Relaxed structures: LuPtBi

Films of LuPtBi with (110) faces were cut to different thicknesses. Each has the bulk's composition, and bare surfaces. The in-plane lattice was held at the bulk's, and all atoms relaxed.

The (110) surface of LuPtBi (F-43m), 4.7 Å film, relaxed in PBE (GPAW):
6
Lattice="6.6762 0 0 0 4.7208 0 0 0 15.3573" pbc="T T F"
Bi 3.355 2.36 6.244
Pt 1.608 0 6.693
Lu 0.044 2.36 6.712
Lu 3.383 0 8.645
Pt 4.946 2.36 8.665
Bi 0.017 0 9.113

The (110) surface of LuPtBi (F-43m), 7.1 Å film, relaxed in PBE (GPAW):
9
Lattice="6.6762 0 0 0 4.7208 0 0 0 17.7145" pbc="T T F"
Bi 3.402 2.36 6.246
Lu 0.06 2.36 6.596
Pt 1.647 0 6.673
Lu 3.277 0 8.857
Bi 6.56 0 8.857
Pt 4.981 2.36 8.857
Pt 1.647 0 11.041
Lu 0.06 2.36 11.119
Bi 3.402 2.36 11.468

The (110) surface of LuPtBi (F-43m), 9.4 Å film, relaxed in PBE (GPAW):
12
Lattice="6.6762 0 0 0 4.7208 0 0 0 20.0718" pbc="T T F"
Bi 3.401 2.36 6.265
Lu 0.062 2.36 6.625
Pt 1.658 0 6.673
Lu 3.304 0 8.805
Pt 4.989 2.36 8.843
Bi 6.613 0 8.895
Pt 1.651 0 11.228
Bi 3.275 2.36 11.176
Lu 6.643 2.36 11.267
Lu 3.4 0 13.447
Pt 4.996 2.36 13.398
Bi 0.063 0 13.807

The (110) surface of LuPtBi (F-43m), 11.8 Å film, relaxed in PBE (GPAW):
15
Lattice="6.6762 0 0 0 4.7208 0 0 0 22.4291" pbc="T T F"
Bi 3.423 2.36 6.252
Lu 0.077 2.36 6.607
Pt 1.668 0 6.674
Lu 3.303 0 8.819
Pt 4.99 2.36 8.834
Bi 6.609 0 8.882
Pt 1.632 0 11.215
Bi 3.316 2.36 11.215
Lu 6.652 2.36 11.215
Bi 6.609 0 13.547
Lu 3.303 0 13.61
Pt 4.99 2.36 13.595
Pt 1.668 0 15.755
Lu 0.077 2.36 15.822
Bi 3.423 2.36 16.177
